VMoSi4 (Cmmm)

VMoSi4 was derived from WMoSi4 (Cmmm; itself made from WSi2 by substitution) by replacing W by V.

We optimised the atoms and lattice with plane-wave PBE in Quantum ESPRESSO, keeping the symmetry. For comparison we relaxed it with the machine-learned potential PET-OMat-S.

Computing times, on virtual CPUs of a shared server
Method | k-points | One run
PBE (Quantum ESPRESSO) | 9×9×8 | 2.3 min on 6 CPUs
PET-OMat-S | n/a | under 1 s on 1 CPU
One run is the wall time to compute the 6-atom cell from scratch, at fixed geometry with those k-points, plus any analysis of its bands, orbitals and charges, which differs between methods.

The density of states is a broadened average over interpolated bands, and can be 20% or more from the value at the Fermi level itself.

{"space_group": "Cmmm (No. 65)", "abc_angstrom": [4.506, 7.844, 4.499], "angles": [90, 90, 90], "sites": [["Si", "4i", 0, 0.3369, 0], ["Si", "4j", 0, 0.1675, 0.5], ["Mo", "2a", 0, 0, 0], ["V", "2c", 0, 0.5, 0.5]]}

Property | PBE | PET-OMat-S
Formation energy (eV/atom) | −0.452 | −0.453
Volume per atom (Å³) | 13.25 | 13.27
Bulk modulus (GPa) | n/a | 184
Density of states at E_F (states/eV per atom) | 0.36 | n/a

It has no band gap in PBE, and the states at the Fermi level are mainly V d and Mo d.

At 0 K, PET-OMat-S finds no imaginary vibration in a supercell of 48 atoms.